Relaxed structures: Hf3Ti2In

Films of Hf3Ti2In with (010) faces were cut to different thicknesses. Each has the bulk's composition, and bare surfaces. Indices refer to the conventional cell of the ordered crystal (Cmmm). On the tetragonal axes of the simpler crystal in which Ti and In aren't told apart, (010) is of the type {110}. The in-plane lattice was held at the bulk's, and all atoms relaxed.

Hf3Ti2In (Cmmm), relaxed in PBEsol:
{"group": "Cmmm", "cell": {"a": 4.283, "b": 13.177, "c": 4.193}, "sites": [["Hf", "2a", 0, 0, 0], ["Hf", "4i", 0, 0.331, 0], ["In", "2c", 0, 0.5, 0.5], ["Ti", "4j", 0, 0.1735, 0.5]]}

The (010) surface of Hf3Ti2In (Cmmm), 6.6 Å film, relaxed in r2SCAN:
6
Lattice="4.2159 0 0 0 4.3404 0 0 0 17.574" pbc="T T F"
Hf 0 0 6.59
Ti 2.108 2.17 6.723
In 2.108 0 8.787
Hf 0 2.17 8.787
Ti 2.108 2.17 10.851
Hf 0 0 10.984

The (010) surface of Hf3Ti2In (Cmmm), 6.6 Å film, relaxed in PBEsol:
6
Lattice="4.1928 0 0 0 4.283 0 0 0 17.574" pbc="T T F"
Hf 0 0 6.61
Ti 2.096 2.141 6.746
In 2.096 0 8.787
Hf 0 2.141 8.787
Ti 2.096 2.141 10.828
Hf 0 0 10.964

The (010) surface of Hf3Ti2In (Cmmm), 13.2 Å film, relaxed in r2SCAN:
12
Lattice="4.2159 0 0 0 4.3404 0 0 0 24.1652" pbc="T T F"
Hf 0 0 6.574
Ti 2.108 2.17 6.691
Hf 0 2.17 8.708
In 2.108 0 8.778
Hf 0 0 11.021
Ti 2.108 2.17 11.059
Ti 2.108 0 13.106
Hf 0 2.17 13.144
In 2.108 2.17 15.387
Hf 0 0 15.457
Ti 2.108 0 17.475
Hf 0 2.17 17.591

The (010) surface of Hf3Ti2In (Cmmm), 13.2 Å film, relaxed in PBEsol:
12
Lattice="4.1928 0 0 0 4.283 0 0 0 24.1652" pbc="T T F"
Hf 0 0 6.637
Ti 2.096 2.141 6.761
In 2.096 0 8.822
Hf 0 2.141 8.756
Hf 0 0 11.031
Ti 2.096 2.141 11.051
Ti 2.096 0 13.114
Hf 0 2.141 13.135
In 2.096 2.141 15.343
Hf 0 0 15.409
Ti 2.096 0 17.404
Hf 0 2.141 17.528

The (010) surface of Hf3Ti2In (Cmmm), 19.8 Å film, relaxed in r2SCAN:
18
Lattice="4.2159 0 0 0 4.3404 0 0 0 30.7563" pbc="T T F"
Hf 0 0 6.528
Ti 2.108 2.17 6.648
In 2.108 0 8.733
Hf 0 2.17 8.666
Hf 0 0 10.98
Ti 2.108 2.17 11.036
Ti 2.108 0 13.063
Hf 0 2.17 13.122
Hf 0 0 15.378
In 2.108 2.17 15.378
Hf 0 2.17 17.635
Ti 2.108 0 17.693
Ti 2.108 2.17 19.72
Hf 0 0 19.776
In 2.108 0 22.023
Hf 0 2.17 22.091
Ti 2.108 2.17 24.108
Hf 0 0 24.229

The (010) surface of Hf3Ti2In (Cmmm), 19.8 Å film, relaxed in PBEsol:
18
Lattice="4.1928 0 0 0 4.283 0 0 0 30.7563" pbc="T T F"
Hf 0 0 6.638
Ti 2.096 2.141 6.766
In 2.096 0 8.826
Hf 0 2.141 8.763
Hf 0 0 11.037
Ti 2.096 2.141 11.077
Ti 2.096 0 13.118
Hf 0 2.141 13.157
Hf 0 0 15.378
In 2.096 2.141 15.378
Ti 2.096 0 17.639
Hf 0 2.141 17.6
Hf 0 0 19.72
Ti 2.096 2.141 19.679
In 2.096 0 21.93
Hf 0 2.141 21.993
Ti 2.096 2.141 23.99
Hf 0 0 24.118
